Relaxed structures: NiAl

In NiAl, every Ni atom was replaced by Cu, Rh or Pt. Each began in the structure of NiAl, and the atoms and the lattice relaxed within its symmetry.

PtAl (Pm-3m), relaxed in PBE (VASP):
{"group": "Pm-3m", "cell": {"a": 3.089}, "sites": [["Al", "1b", 0.5, 0.5, 0.5], ["Pt", "1a", 0, 0, 0]]}

PtAl (Pm-3m), held on the lattice of NiAl, relaxed in PBE (VASP):
{"group": "Pm-3m", "cell": {"a": 2.893}, "sites": [["Al", "1b", 0.5, 0.5, 0.5], ["Pt", "1a", 0, 0, 0]]}
